Orthorhombic Cd3ZnSe4 from first principles

The starting structure is that of CdSe (Fm-3m), with 1/4 of the Cd replaced by Zn in one ordered arrangement.

Structure relaxed by PBEsol in the program VASP. Relaxed separately: the machine-learned potential PET-OMat-S.

Computing times, on virtual CPUs of a shared server
Method | k-points | One run
PBEsol (VASP) | 6×6×10 | 2.9 min on 2 CPUs
PET-OMat-S | n/a | under 1 s on 1 CPU
One run is the wall time to compute the 8-atom cell from scratch, at fixed geometry with those k-points, plus any analysis of its bands, orbitals and charges, which differs between methods.

A machine-learned potential finds that this structure, once disturbed, distorts and gains at least 54 meV per atom.

data_Cd3ZnSe4
_symmetry_space_group_name_H-M 'Cmmm'
_symmetry_Int_Tables_number 65
_cell_length_a 7.903
_cell_length_b 11.112
_cell_length_c 3.95
_cell_angle_alpha 90
_cell_angle_beta 90
_cell_angle_gamma 90
loop_
_atom_site_label
_atom_site_fract_x
_atom_site_fract_y
_atom_site_fract_z
Zn1 0 0 0
Se1 0 0.2221 0
Se2 0.2581 0 0.5
Cd1 0 0.5 0
Cd2 0.25 0.25 0.5

Zn has 6 Se at 2.47 to 2.84 Å; Cd has 6 Se at 2.75 to 3.09 Å.

Formation energy (eV/atom): PBEsol gives −0.446, PET-OMat-S gives −0.461
Volume per atom (Å³): PBEsol gives 21.68, PET-OMat-S gives 23.20

It has no band gap in PBEsol.

At 0 K, PET-OMat-S finds it unstable, with imaginary vibration at the zone centre (down to 67i cm⁻¹).